Relaxed structures from a DFT study of interstitial C in GeTe (R3m)

They can include metastable forms and reference structures, such as a clean host or a free molecule. Learned potentials proposed many of the starting structures, and made any amorphous part.

A periodic cell (CGe25Te25, charge +2), relaxed in r2SCAN+rVV10:
51
Lattice="0 0 -10.8076 10.4285 6.0209 -3.6025 0 -12.0418 -3.6025" pbc="T T T"
Te 8.325 -7.23 -16.668
Ge 8.018 -4.736 -14.608
Ge 6.264 -1.275 -14.417
Te 4.152 -9.641 -12.964
Te 2.078 -5.955 -12.953
Te 6.118 -6.007 -13.031
Te 4.255 -2.406 -12.95
Te 6.338 1.195 -12.965
Te 0.043 -9.655 -12.897
Te 8.479 -2.527 -12.94
Ge 6.229 -3.602 -10.99
Ge 10.342 3.288 -11.017
Ge 0.025 -7.37 -10.91
Ge 4.117 -7.18 -10.88
Ge 8.314 -0.094 -10.861
Ge 6.129 3.538 -10.915
Ge 2.071 -3.53 -10.847
Ge 4.156 -0.062 -10.812
Ge 8.294 -7.248 -10.675
Te 0.018 -4.84 -9.451
Te 8.479 -4.816 -9.449
Te 4.203 -4.745 -9.434
Te 8.287 2.283 -9.428
Te 9.64 5.563 -9.435
Te 2.141 -8.303 -9.25
Te 2.086 -1.158 -9.296
Te 6.306 -1.242 -9.348
C 0.865 -11.539 -8.63
Ge 0.253 -9.926 -7.383
Ge 6.226 -6.018 -7.335
Ge 4.068 -2.315 -7.309
Ge 6.272 1.131 -7.283
Ge 2.032 -5.979 -7.22
Ge 8.412 -2.462 -7.245
Ge 1.972 1.137 -6.678
Te 4.201 -7.144 -5.762
Te 6.245 -3.58 -5.848
Te 8.422 0.001 -5.836
Te 0.043 -7.15 -5.749
Te 2.05 -3.436 -5.74
Te 6.176 3.566 -5.717
Te 2.27 -10.726 -5.609
Te 4.311 -0.015 -5.642
Ge 0.004 -4.837 -3.785
Ge 1.957 -0.825 -3.79
Ge 4.077 -4.792 -3.655
Ge 8.325 2.381 -3.728
Ge 10.378 5.991 -3.72
Ge 2.027 -8.407 -3.607
Ge 4.289 2.477 -3.622
Te 0.067 -2.28 -2.248

A periodic cell (CGe25Te25, charge +4), relaxed in r2SCAN+rVV10:
51
Lattice="0 0 -10.8076 10.4285 6.0209 -3.6025 0 -12.0418 -3.6025" pbc="T T T"
Ge 8.32 -4.809 -14.398
Te 8.425 4.859 -13.398
Te 6.333 1.218 -12.952
Te 0.108 -9.496 -12.911
Te 2.086 -5.974 -12.922
Te 6.285 -6.01 -12.9
Te 4.196 -2.403 -12.919
Te 8.385 -2.405 -12.909
Ge 6.024 -3.61 -10.98
Ge 4.09 -7.224 -10.857
Ge 2.004 -3.581 -10.871
Ge 6.235 3.599 -10.866
Ge 0.024 -7.184 -10.755
Ge 10.418 -3.713 -10.841
Ge 8.311 -0.061 -10.829
Ge 4.328 0 -10.83
Ge 0.729 0.418 -10.801
Ge 10.427 3.589 -10.795
Te 4.142 -4.785 -9.385
Te 4.262 2.462 -9.364
Te 2.098 -8.412 -9.261
Te 0.019 -4.752 -9.32
Te 2.265 -1.181 -9.307
Te 6.304 -1.23 -9.322
Te 8.369 2.424 -9.295
Te 8.438 -4.985 -9.238
Ge 10.313 1 -7.371
Ge 8.172 4.717 -7.395
Ge 6.125 -5.967 -7.344
Ge 8.328 -2.502 -7.271
Ge 6.214 1.132 -7.261
Ge 2.048 -6.02 -7.225
Ge 4.221 -2.412 -7.151
Ge 2.1 1.209 -7.14
Te 8.351 -0.045 -5.786
Te 6.194 3.573 -5.751
Te 0.021 -7.211 -5.716
Te 4.225 -7.172 -5.743
Te 2.115 -3.581 -5.701
Te 6.323 -3.635 -5.714
Te 0.035 0.018 -5.665
Te 4.196 -0.002 -5.66
Te 10.334 3.772 -5.639
C 9.55 5.51 -4.363
Ge 8.326 2.262 -3.742
Ge 4.38 2.527 -3.73
Ge 2.159 -8.296 -3.627
Ge 4.1 -4.819 -3.62
Ge 1.987 -1.166 -3.641
Ge 6.242 -1.244 -3.62
Te 2.099 1.209 -2.118

A periodic cell (CGe25Te25), relaxed in r2SCAN+rVV10:
51
Lattice="0 0 -10.8076 10.4285 6.0209 -3.6025 0 -12.0418 -3.6025" pbc="T T T"
Te 10.414 -3.595 -16.608
Ge 8.233 -4.934 -14.454
Ge 10.192 -1.198 -14.527
Ge 8.424 2.316 -14.354
Te 6.211 1.311 -13.145
Te 4.104 -9.671 -13.029
Te 2.066 -6.027 -12.974
Te 4.177 -2.459 -12.974
Te 6.254 -6.089 -12.923
Te 8.265 -2.376 -12.931
Te 8.412 4.851 -12.787
Ge 8.193 -0.055 -10.956
Ge 6.293 3.619 -10.983
Ge 2.143 -3.772 -10.92
Ge 4.092 -0.066 -10.873
Ge 6.225 -3.675 -10.841
Ge 10.426 -3.598 -10.758
Ge 10.303 3.549 -10.847
Ge 4.025 -7.615 -10.618
C 5.166 -8.922 -9.531
Te 1.826 -8.537 -9.371
Te 2.114 -1.271 -9.382
Te 6.231 -1.246 -9.376
Te 10.39 -1.149 -9.373
Te 4.261 -5.005 -9.304
Te 0.143 -4.903 -9.292
Te 8.391 -4.762 -9.338
Te 8.298 2.412 -9.321
Ge 4.158 -9.492 -7.822
Ge 8.565 4.842 -7.482
Ge 1.968 1.106 -7.431
Ge 2.05 -6.02 -7.276
Ge 4.122 -2.537 -7.269
Ge 8.248 -2.351 -7.282
Ge 6.289 -5.97 -7.157
Ge 10.375 1.185 -7.238
Ge 5.779 1.521 -7.094
Te 4.215 -7.305 -5.873
Te 4.007 -0.123 -5.806
Te 0.008 -0.029 -5.777
Te 2.098 -3.653 -5.696
Te 6.292 -3.493 -5.657
Te 8.256 0.14 -5.716
Te 7.005 3.946 -5.392
Ge 1.996 -8.442 -3.708
Ge 4.099 -4.887 -3.704
Ge 6.206 -1.243 -3.718
Ge 2.106 -1.213 -3.639
Te 0.122 -2.41 -2.148
Te 2.061 1.189 -2.058
Ge 0.127 0.051 -0.188

A periodic cell (CGe25Te25, atomic moments summing to 1.3 μB), relaxed in r2SCAN+rVV10:
51
Lattice="0 0 -10.8076 10.4285 6.0209 -3.6025 0 -12.0418 -3.6025" pbc="T T T"
Te 10.387 -3.576 -16.599
Ge 8.247 -4.915 -14.454
Ge 10.255 -1.192 -14.529
Ge 8.393 2.341 -14.316
Te 6.207 1.273 -13.058
Te 4.101 -9.672 -13.025
Te 2.057 -6.03 -12.989
Te 4.186 -2.453 -12.973
Te 6.25 -6.07 -12.922
Te 8.301 -2.386 -12.946
Te 8.391 4.842 -12.804
Ge 6.297 3.628 -10.956
Ge 2.115 -3.746 -10.879
Ge 4.103 -0.066 -10.896
Ge 8.23 -0.043 -10.94
Ge 10.307 3.571 -10.852
Ge 6.217 -3.667 -10.833
Ge 10.41 -3.599 -10.803
Ge 4.138 -7.7 -10.687
C 5.233 -9.013 -9.516
Te 1.878 -8.517 -9.411
Te 2.096 -1.259 -9.397
Te 6.236 -1.227 -9.391
Te 10.404 -1.171 -9.374
Te 10.422 6.014 -9.39
Te 4.253 -4.995 -9.314
Te 0.116 -4.883 -9.29
Te 8.381 -4.732 -9.329
Te 8.302 2.423 -9.319
Ge 4.214 -9.6 -7.811
Ge 8.517 4.907 -7.479
Ge 1.97 1.133 -7.431
Ge 2.067 -6.048 -7.287
Ge 4.093 -2.558 -7.319
Ge 8.247 -2.321 -7.287
Ge 10.364 1.189 -7.229
Ge 6.235 -5.951 -7.112
Ge 5.823 1.42 -7.09
Te 4.211 -7.31 -5.862
Te 3.996 -0.134 -5.811
Te 2.087 -3.663 -5.741
Te 6.259 -3.481 -5.691
Te 8.231 0.158 -5.709
Te 6.973 4.022 -5.359
Ge 1.986 -8.454 -3.696
Ge 4.086 -4.892 -3.723
Ge 6.226 -1.218 -3.68
Ge 2.093 -1.231 -3.603
Te 0.095 -2.42 -2.13
Te 2.044 1.177 -2.082
Ge 0.117 0.065 -0.201

A periodic cell (CGe25Te25, charge -2), relaxed in r2SCAN+rVV10:
51
Lattice="0 0 -10.8076 10.4285 6.0209 -3.6025 0 -12.0418 -3.6025" pbc="T T T"
Te 10.345 -3.678 -16.432
Ge 8.354 -4.639 -14.614
Ge 10.33 -1.306 -14.602
Te 2.088 -6.041 -12.944
Te 4.196 -2.378 -12.929
Te 6.2 -6.036 -12.803
Te 8.361 -2.261 -12.85
Te 6.242 1.227 -12.793
Te 8.354 4.815 -12.048
Ge 4.195 -7.243 -11.09
Ge 4.308 0.042 -11.136
Ge 6.116 -3.632 -10.964
Ge 8.223 0 -10.978
Ge 2.07 -3.682 -10.839
Ge 6.113 3.522 -10.845
Te 8.386 -4.764 -9.438
Te 2.096 -8.43 -9.276
Te 0.006 -4.758 -9.274
Te 4.16 -4.788 -9.34
Te 6.24 -1.2 -9.338
Te 1.993 -1.254 -9.229
Te 4.084 2.353 -9.18
Te 8.306 2.359 -9.201
Ge 6.798 -6.19 -7.6
Ge 0.118 -9.638 -7.495
Ge 6.263 1.225 -7.483
Ge 8.33 4.805 -7.451
Ge 0.168 -2.494 -7.41
Ge 4.038 -2.45 -7.399
Ge 10.349 1.082 -7.364
Ge 1.976 -6.035 -7.329
Ge 2.067 1.183 -7.309
Ge 8.28 -2.395 -7.239
Te 6.211 3.583 -5.805
Te 0.04 -7.228 -5.72
Te 6.316 -3.639 -5.669
Te 4.181 0.005 -5.671
Te 8.363 -0.027 -5.74
Te 4.188 -7.259 -5.591
Te 2.228 -3.675 -5.642
Te 0.039 0.02 -5.616
Ge 8.476 2.951 -4.006
Ge 2.19 -8.344 -3.924
Ge 2.15 -1.103 -3.9
Ge 10.125 5.84 -3.919
Ge 4.12 -4.928 -3.777
Ge 4.062 2.344 -3.778
Ge 6.2 -1.303 -3.726
C 8.425 4.857 -3.341
Te 0.071 -2.401 -2.236
Te 2.099 1.209 -2.161

A periodic cell (CGe25Te25, charge -1, atomic moments summing to 0.7 μB), relaxed in r2SCAN+rVV10:
51
Lattice="0 0 -10.8076 10.4285 6.0209 -3.6025 0 -12.0418 -3.6025" pbc="T T T"
Te 10.355 -3.684 -16.432
Ge 8.366 -4.625 -14.617
Ge 10.333 -1.294 -14.622
Te 2.082 -6.04 -12.945
Te 4.194 -2.377 -12.923
Te 8.357 -2.259 -12.859
Te 6.209 -6.033 -12.813
Te 6.238 1.242 -12.778
Te 8.326 4.801 -12.027
Ge 4.198 -7.226 -11.082
Ge 4.298 0.035 -11.128
Ge 6.122 -3.641 -10.971
Ge 8.223 0.002 -10.975
Ge 2.064 -3.68 -10.841
Ge 6.093 3.515 -10.821
Te 4.166 -4.785 -9.351
Te 8.388 -4.772 -9.434
Te 2.106 -8.429 -9.286
Te 0.003 -4.752 -9.269
Te 6.24 -1.207 -9.341
Te 1.992 -1.241 -9.23
Te 4.078 2.35 -9.178
Te 8.311 2.369 -9.213
Ge 6.782 -6.183 -7.592
Ge 0.119 -9.629 -7.502
Ge 6.275 1.218 -7.483
Ge 0.185 -2.49 -7.413
Ge 4.049 -2.45 -7.414
Ge 10.345 1.093 -7.371
Ge 8.337 4.808 -7.449
Ge 1.98 -6.046 -7.318
Ge 2.067 1.184 -7.311
Ge 8.281 -2.405 -7.24
Te 8.369 -0.025 -5.756
Te 6.221 3.586 -5.823
Te 0.042 -7.228 -5.716
Te 2.228 -3.68 -5.653
Te 6.319 -3.645 -5.663
Te 4.186 0.012 -5.679
Te 4.195 -7.266 -5.579
Te 0.042 0.02 -5.615
Ge 8.473 2.932 -3.99
Ge 2.184 -8.346 -3.921
Ge 2.154 -1.11 -3.904
Ge 10.105 5.827 -3.916
Ge 4.12 -4.931 -3.773
Ge 4.07 2.347 -3.783
Ge 6.188 -1.293 -3.714
C 8.411 4.848 -3.313
Te 0.063 -2.398 -2.229
Te 2.103 1.21 -2.192

A periodic cell (CGe25Te25, charge +1, atomic moments summing to 0.6 μB), relaxed in r2SCAN+rVV10:
51
Lattice="0 0 -10.8076 10.4285 6.0209 -3.6025 0 -12.0418 -3.6025" pbc="T T T"
Te 10.386 -3.581 -16.617
Ge 10.231 -1.199 -14.523
Ge 8.232 -4.915 -14.427
Ge 8.41 2.359 -14.31
Te 6.19 1.31 -13.132
Te 2.047 -6.028 -12.985
Te 4.194 -2.466 -12.995
Te 6.245 -6.082 -12.91
Te 8.283 -2.385 -12.932
Te 8.407 4.85 -12.777
Ge 6.307 3.634 -10.962
Ge 2.121 -3.765 -10.893
Ge 4.104 -0.08 -10.872
Ge 8.217 -0.04 -10.911
Ge 6.222 -3.68 -10.846
Ge 10.427 -3.597 -10.786
Ge 10.301 3.556 -10.825
Ge 4.087 -7.669 -10.669
C 5.241 -8.979 -9.538
Te 1.855 -8.537 -9.4
Te 2.095 -1.272 -9.408
Te 6.23 -1.249 -9.384
Te 10.393 -1.157 -9.39
Te 4.091 2.362 -9.426
Te 10.423 6.006 -9.382
Te 4.268 -5.019 -9.319
Te 0.124 -4.904 -9.296
Te 8.386 -4.745 -9.344
Te 8.29 2.417 -9.309
Ge 4.218 -9.564 -7.819
Ge 8.562 4.913 -7.465
Ge 1.972 1.13 -7.43
Ge 2.059 -6.025 -7.291
Ge 4.089 -2.553 -7.3
Ge 8.238 -2.315 -7.289
Ge 10.363 1.193 -7.243
Ge 6.269 -5.952 -7.109
Ge 5.807 1.418 -7.096
Te 4.23 -7.333 -5.919
Te 3.981 -0.134 -5.809
Te 2.086 -3.669 -5.719
Te 6.257 -3.474 -5.69
Te 8.226 0.178 -5.719
Te 6.981 4.011 -5.343
Ge 1.98 -8.444 -3.68
Ge 4.093 -4.902 -3.695
Ge 6.232 -1.231 -3.697
Ge 2.107 -1.218 -3.606
Te 0.103 -2.418 -2.146
Te 2.058 1.183 -2.078
Ge 0.132 0.068 -0.212

A periodic cell (CGe25Te25, charge +3, atomic moments summing to 0.6 μB), relaxed in r2SCAN+rVV10:
51
Lattice="0 0 -10.8076 10.4285 6.0209 -3.6025 0 -12.0418 -3.6025" pbc="T T T"
Ge 6.227 -8.433 -14.413
Ge 8.306 -4.76 -14.45
Ge 8.33 1.675 -14.444
Te 8.343 4.779 -13.408
Te 0.021 -9.608 -12.977
Te 4.151 -2.386 -12.951
Te 4.179 -9.606 -12.935
Te 2.122 -5.99 -12.899
Te 6.268 -5.984 -12.928
Te 8.371 -2.429 -12.946
Te 6.23 1.15 -12.888
Ge 8.398 -7.092 -11.033
Ge 2.123 -10.808 -10.864
Ge 0.039 -7.321 -10.858
Ge 4.08 -7.084 -10.907
Ge 6.197 -3.551 -10.9
Ge 2.032 -3.514 -10.897
Ge 4.143 0.018 -10.834
Ge 8.305 0.011 -10.793
Te 0.058 -4.849 -9.358
Te 4.13 -4.728 -9.401
Te 8.365 -4.709 -9.399
Te 0.025 -12.014 -9.313
Te 2.147 -8.38 -9.341
Te 6.252 -1.155 -9.322
Te 2.094 -1.131 -9.34
Te 8.356 2.437 -9.298
Ge 6.116 -5.924 -7.357
Ge 0.004 -9.562 -7.271
Ge 4.177 -9.572 -7.275
Ge 8.314 -2.557 -7.329
Ge 6.261 1.241 -7.284
Ge 2.095 -6.028 -7.192
Ge 0.021 -2.389 -7.224
Ge 4.137 -2.368 -7.223
Ge 10.396 1.282 -7.235
Te 2.135 -10.77 -5.785
Te 6.284 -3.619 -5.766
Te 8.36 -0.004 -5.779
Te 0.029 -7.177 -5.711
Te 4.2 -7.171 -5.744
Te 2.092 -3.553 -5.705
Te 4.171 0.025 -5.699
Te 6.461 3.694 -5.708
Te 10.315 3.724 -5.703
C 8.347 3.512 -4.4
Ge 0.089 -11.93 -3.751
Ge 2.055 -8.382 -3.657
Ge 2.107 -1.093 -3.741
Ge 4.135 -4.793 -3.619
Ge 6.182 -1.272 -3.619

A periodic cell (CGe25Te25, charge +2), relaxed in r2SCAN+rVV10:
51
Lattice="0 0 -10.8076 10.4285 6.0209 -3.6025 0 -12.0418 -3.6025" pbc="T T T"
Ge 8.329 -4.837 -14.47
Ge 2.068 -8.52 -14.401
Te 6.274 -6.097 -13.021
Te 4.136 -2.456 -13.027
Te 8.408 -2.392 -12.977
Te 6.325 1.221 -12.976
Te 0.086 -9.665 -12.855
Te 2.131 -6.075 -12.948
Te 8.391 4.823 -12.893
Ge 8.565 0.106 -11.118
Ge 6.226 -3.957 -10.966
Ge 3.885 0.097 -10.974
Ge 2.012 -10.806 -10.883
Ge 0.027 -7.271 -10.886
Ge 2.15 -3.605 -10.926
Ge 10.314 -3.581 -10.888
Ge 6.248 3.461 -10.889
Ge 4.175 -7.247 -10.79
Ge 8.28 -7.237 -10.795
Ge 0.005 -0.028 -10.788
Ge 10.387 3.568 -10.756
Te 6.278 -1.224 -10.088
Te 0.007 -12.033 -9.362
Te 0.08 -4.797 -9.395
Te 2.139 -8.433 -9.296
Te 4.204 -4.786 -9.332
Te 8.33 -4.733 -9.289
Te 2.152 -1.235 -9.337
Te 10.359 -1.218 -9.313
Te 4.261 2.309 -9.292
Te 8.322 2.323 -9.313
Te 6.296 -8.376 -9.248
C 6.317 -1.195 -8.024
Ge 6.274 -6.138 -7.278
Ge 4.623 -2.177 -7.292
Ge 2.045 -6.073 -7.152
Ge 8.021 -2.197 -7.188
Ge 6.292 0.772 -7.197
Te 2.051 -10.827 -5.817
Te 4.203 -7.264 -5.764
Te 2.041 -3.666 -5.644
Te 6.273 -3.643 -5.607
Te 4.168 -0.011 -5.612
Te 8.438 0.029 -5.547
Ge 4.134 -4.879 -3.695
Ge 0.151 -4.76 -3.737
Ge 2.035 -1.247 -3.69
Ge 6.27 -1.216 -3.727
Ge 4.167 2.369 -3.667
Ge 8.336 2.423 -3.677
Te 0.003 -2.387 -2.138

A periodic cell (CGe25Te25, charge +2), relaxed in r2SCAN+rVV10:
51
Lattice="0 0 -10.8076 10.4285 6.0209 -3.6025 0 -12.0418 -3.6025" pbc="T T T"
Te 10.425 -3.61 -16.549
Ge 8.326 -4.863 -14.417
Te 4.181 -9.627 -12.959
Te 2.099 -6.024 -12.958
Te 6.284 -6.008 -12.89
Te 4.185 -2.42 -12.904
Te 8.374 -2.431 -12.925
Te 6.281 1.191 -12.896
Te 8.386 4.775 -12.908
Ge 8.443 0.027 -11.016
Ge 6.311 -3.789 -10.888
Ge 10.418 -3.717 -10.884
Ge 2.1 -3.586 -10.89
Ge 4.164 -0.041 -10.86
Ge 10.419 3.55 -10.949
Ge 0.001 -7.311 -10.825
Ge 4.075 -7.164 -10.846
Ge 0.003 -0.083 -10.82
Ge 6.321 3.539 -10.833
Te 6.231 -8.409 -9.359
Te 8.389 -4.923 -9.369
Te 8.429 2.306 -9.35
Te 2.068 -8.416 -9.328
Te 0.04 -4.808 -9.316
Te 4.236 -4.796 -9.328
Te 2.118 -1.228 -9.305
Te 6.428 -1.083 -9.29
Te 10.419 5.984 -9.33
C 7.158 0.584 -7.954
Ge 8.328 -2.607 -7.322
Ge 8.374 4.703 -7.277
Ge 2.114 -6.066 -7.245
Ge 6.21 -6.02 -7.191
Ge 4.163 -2.454 -7.233
Ge 1.977 1.137 -7.196
Ge 5.568 1.477 -7.203
Te 8.245 -0.031 -6.14
Te 0.072 -7.262 -5.766
Te 2.127 -3.62 -5.754
Te 4.204 -7.234 -5.692
Te 6.293 -3.641 -5.715
Te 4.034 -0.037 -5.578
Ge 1.937 -8.397 -3.705
Ge 4.147 -4.866 -3.655
Ge 0.064 -4.837 -3.721
Ge 2.062 -1.255 -3.61
Ge 6.221 -1.228 -3.618
Ge 4.13 2.341 -3.572
Ge 8.358 2.398 -3.626
Te 0.038 -2.475 -2.095
Te 2.111 1.162 -2.091

A periodic cell (CGe25Te25, charge +1, atomic moments summing to 0.7 μB), relaxed in r2SCAN+rVV10:
51
Lattice="0 0 -10.8076 10.4285 6.0209 -3.6025 0 -12.0418 -3.6025" pbc="T T T"
Te 10.384 -3.519 -16.492
Te 8.339 -7.167 -16.434
Ge 8.313 -4.929 -14.47
Ge 6.662 -0.976 -14.512
Ge 10.048 -0.978 -14.387
Ge 8.355 1.956 -14.393
Ge 4.08 -4.875 -14.348
Te 4.093 -9.623 -13.013
Te 6.244 -6.051 -12.944
Te 1.981 -6.029 -12.903
Te 4.095 -2.449 -12.864
Te 8.308 -2.431 -12.781
Te 6.217 1.188 -12.784
Ge 6.176 -3.66 -10.9
Ge 2.192 -3.552 -10.926
Ge 10.383 -3.642 -10.863
Ge 4.097 -0.046 -10.902
Ge 8.308 -0.025 -10.92
Ge 6.215 3.586 -10.865
Ge 10.404 3.637 -10.877
Ge 4.112 -7.312 -10.77
Te 8.306 -4.886 -9.414
Te 6.192 -1.244 -9.404
Te 8.371 2.436 -9.362
Te 0.018 -12.018 -9.289
Te 4.175 -4.861 -9.315
Te 2.043 -1.173 -9.321
Te 2.127 -8.454 -9.231
Te 0.07 -4.773 -9.149
Ge 8.294 -2.732 -7.377
Ge 5.953 1.324 -7.384
Ge 4.068 -9.606 -7.266
Ge 2.099 -6.057 -7.279
Ge 4.198 -2.392 -7.327
Ge 8.298 4.676 -7.283
Ge 6.235 -6.029 -7.195
Ge 10.322 -6.033 -7.167
Ge 2.074 1.188 -7.194
Te 8.308 -0.023 -6.465
Te 0.037 -7.208 -5.761
Te 2.132 -3.581 -5.778
Te 2.055 -10.823 -5.742
Te 4.196 -7.219 -5.687
Te 6.261 -3.578 -5.737
Te 4.204 -0.003 -5.735
Te 6.307 3.533 -5.69
Te 10.368 3.535 -5.692
C 8.389 0.018 -4.395
Ge 0.157 -4.729 -3.906
Ge 1.944 -8.398 -3.681
Ge 1.99 -1.253 -3.537

A periodic cell (CGe25Te25, charge +1, atomic moments summing to 0.6 μB), relaxed in r2SCAN+rVV10:
51
Lattice="0 0 -10.8076 10.4285 6.0209 -3.6025 0 -12.0418 -3.6025" pbc="T T T"
Ge 8.325 -4.853 -14.527
Ge 10.315 -1.248 -14.519
Ge 6.209 -8.383 -14.305
Ge 6.265 -1.107 -13.836
Te 6.258 2.01 -13.079
Te 8.431 4.845 -13.075
Te 0.047 -9.69 -12.996
Te 2.084 -6.092 -12.979
Te 10.27 1.128 -12.983
Te 6.285 -5.936 -12.906
Te 8.461 -2.582 -12.89
Te 4.095 -2.549 -12.878
C 6.28 0.129 -12.176
Ge 4.567 -0.111 -11.016
Ge 4.084 -7.288 -10.929
Ge 7.961 -0.061 -10.924
Ge 6.188 -3.751 -10.797
Ge 1.988 -3.675 -10.83
Ge 10.417 -3.715 -10.809
Te 2.042 -8.461 -9.452
Te 4.231 2.304 -9.438
Te 8.291 2.337 -9.416
Te 4.137 -4.9 -9.349
Te 8.365 -4.905 -9.327
Te 2.074 -1.315 -9.281
Te 6.237 -1.365 -9.177
Ge 3.932 -9.589 -7.413
Ge 0.083 -2.401 -7.444
Ge 1.94 -6.102 -7.302
Ge 6.205 -5.964 -7.302
Ge 4.122 -2.451 -7.269
Ge 2.115 1.065 -7.284
Ge 10.349 1.105 -7.297
Ge 6.244 1.201 -7.335
Ge 8.315 4.753 -7.295
Ge 8.354 -2.483 -7.238
Te 4.081 -7.15 -5.811
Te 2.065 -3.667 -5.791
Te 0.047 -0.084 -5.809
Te 8.328 -0.036 -5.761
Te 6.274 3.595 -5.821
Te 0.026 -7.366 -5.725
Te 6.279 -3.656 -5.742
Te 4.185 -0.037 -5.711
Ge 8.481 2.522 -3.939
Ge 2.019 -8.451 -3.778
Ge 2.129 -1.274 -3.76
Ge 4.11 -4.889 -3.671
Te 0.045 -2.474 -2.212
Te 2.22 1.112 -2.156
Ge 0.057 -0.033 -0.074

A periodic cell (CGe25Te25), relaxed in r2SCAN+rVV10:
51
Lattice="0 0 -10.8076 10.4285 6.0209 -3.6025 0 -12.0418 -3.6025" pbc="T T T"
Te 10.391 -3.606 -16.644
Ge 10.295 -1.281 -14.507
Ge 8.334 -4.897 -14.407
Te 6.183 1.198 -12.991
Te 10.423 1.168 -12.967
Te 8.392 4.741 -12.983
Te 2.042 -6.075 -12.929
Te 6.275 -6.074 -12.926
Te 8.382 -2.537 -12.912
Te 4.151 -2.545 -12.77
Ge 1.875 -10.81 -11.02
Ge 10.36 -3.613 -10.997
Ge 4.158 0.023 -10.96
Ge 6.224 3.559 -10.956
Ge 4.136 -7.16 -10.895
Ge 6.265 -3.695 -10.856
Ge 2.041 -3.648 -10.867
Ge 8.24 -0.061 -10.923
Te 2.004 -8.346 -9.399
Te 8.385 -4.854 -9.393
Te 6.242 -1.224 -9.37
Te 10.416 -1.242 -9.371
Te 4.2 2.414 -9.43
Te 8.389 2.377 -9.43
Te 4.206 -4.857 -9.329
Te 2.095 -1.216 -9.326
Ge 6.404 1.3 -7.583
Ge 0.029 -2.454 -7.39
Ge 2 -6.062 -7.271
Ge 6.239 -6.037 -7.332
Ge 8.247 -2.444 -7.312
Ge 10.339 1.164 -7.251
Ge 8.398 4.797 -7.283
Ge 4.075 -9.541 -7.148
Ge 4.17 -2.282 -6.596
Te 4.205 0.778 -5.914
Te 6.362 3.638 -5.868
Te 8.201 -0.054 -5.789
Te 4.202 -7.118 -5.691
Te 6.394 -3.763 -5.693
Te 1.984 -3.73 -5.663
Te 0.151 -0.069 -5.743
Te 10.417 3.533 -5.639
C 4.181 -1.086 -4.944
Ge 2.483 -1.288 -3.789
Ge 8.413 2.43 -3.819
Ge 1.999 -8.46 -3.727
Ge 5.876 -1.225 -3.72
Ge 4.076 -4.934 -3.612
Te 2.128 1.128 -2.197
Ge 0.031 -0.136 -0.092

A periodic cell (CGe25Te25), relaxed in r2SCAN+rVV10:
51
Lattice="0 0 -10.8076 10.4285 6.0209 -3.6025 0 -12.0418 -3.6025" pbc="T T T"
Te 8.304 -7.181 -16.495
Te 10.348 -3.643 -16.53
Ge 4.531 -4.611 -14.524
Ge 2.01 -8.527 -14.377
Ge 7.889 -4.597 -14.439
Ge 6.236 -1.674 -14.395
Te 2.027 -6.111 -12.854
Te 10.386 1.195 -12.899
Te 6.206 -6.077 -12.772
Te 4.103 -2.45 -12.784
Te 8.408 -2.4 -12.767
Te 6.245 1.231 -12.833
Ge 4.1 -7.292 -10.931
Ge 0.116 -7.21 -10.93
Ge 2.026 -3.706 -10.9
Ge 6.244 -3.662 -10.934
Ge 4.108 -0.066 -10.864
Ge 8.32 -0.025 -10.888
Ge 6.247 3.475 -10.861
Te 4.112 -4.877 -9.4
Te 8.387 -4.803 -9.385
Te 1.974 -1.223 -9.393
Te 6.26 -1.204 -9.368
Te 2.093 -8.489 -9.315
Te 4.172 2.358 -9.341
Te 8.394 2.399 -9.281
Ge 8.521 -2.379 -7.525
Ge 6.242 -6.388 -7.354
Ge 2.144 -6.058 -7.362
Ge 3.929 -2.354 -7.441
Ge 0.037 -9.688 -7.32
Ge 10.312 -6.049 -7.291
Ge 6.239 1.036 -7.294
Ge 8.343 4.75 -7.305
Ge 0.032 -2.446 -7.212
Ge 2.086 1.059 -7.169
Ge 10.349 1.098 -7.176
Te 6.234 -3.683 -6.465
Te 0.058 -7.224 -5.79
Te 2.141 -3.642 -5.755
Te 6.258 3.531 -5.828
Te 10.399 3.569 -5.756
Te 4.193 -7.232 -5.736
Te 4.232 -0.104 -5.714
Te 8.295 -0.088 -5.703
Te 0.052 -0.036 -5.654
C 6.244 -3.609 -4.384
Ge 1.965 -1.242 -3.711
Ge 8.242 2.303 -3.593
Ge 4.146 2.354 -3.608
Te 2.103 1.17 -2.113

A periodic cell (CGe25Te25, atomic moments summing to 1.3 μB), relaxed in r2SCAN+rVV10:
51
Lattice="0 0 -10.8076 10.4285 6.0209 -3.6025 0 -12.0418 -3.6025" pbc="T T T"
Te 10.393 -3.615 -16.649
Ge 10.286 -1.255 -14.479
Ge 4.105 -4.938 -14.4
Ge 8.35 -4.886 -14.423
Te 6.217 1.109 -13.021
Te 8.391 4.764 -12.982
Te 2.055 -6.095 -12.947
Te 6.31 -6.102 -12.931
Te 8.372 -2.512 -12.908
Te 10.397 1.172 -12.948
Te 4.131 -2.555 -12.769
Ge 1.876 -10.758 -11.004
Ge 10.346 -3.615 -10.982
Ge 4.17 0.01 -10.96
Ge 4.125 -7.15 -10.89
Ge 6.262 -3.665 -10.851
Ge 2.01 -3.63 -10.889
Ge 8.273 -0.057 -10.92
Ge 6.244 3.548 -10.922
Te 6.349 -8.369 -9.455
Te 2.003 -8.341 -9.407
Te 8.383 -4.851 -9.375
Te 6.251 -1.212 -9.359
Te 10.423 -1.249 -9.376
Te 4.192 2.405 -9.429
Te 8.396 2.384 -9.418
Te 4.196 -4.837 -9.328
Te 2.104 -1.22 -9.335
Ge 6.397 1.322 -7.54
Ge 0.042 -2.451 -7.387
Ge 2.037 -6.07 -7.277
Ge 6.218 -6.028 -7.321
Ge 8.248 -2.434 -7.307
Ge 8.395 4.816 -7.273
Ge 10.327 1.144 -7.212
Ge 4.141 -9.585 -7.094
Ge 4.157 -2.304 -6.661
Te 4.181 0.824 -5.888
Te 0.133 -0.059 -5.76
Te 8.197 -0.049 -5.759
Te 4.199 -7.132 -5.692
Te 2.011 -3.743 -5.667
Te 6.368 -3.745 -5.676
Te 10.42 3.517 -5.661
C 4.158 -1.069 -5.009
Ge 2.454 -1.294 -3.845
Ge 5.829 -1.309 -3.793
Ge 8.417 2.429 -3.815
Ge 2.005 -8.489 -3.748
Te 2.142 1.138 -2.214
Ge 0.019 -0.121 -0.076
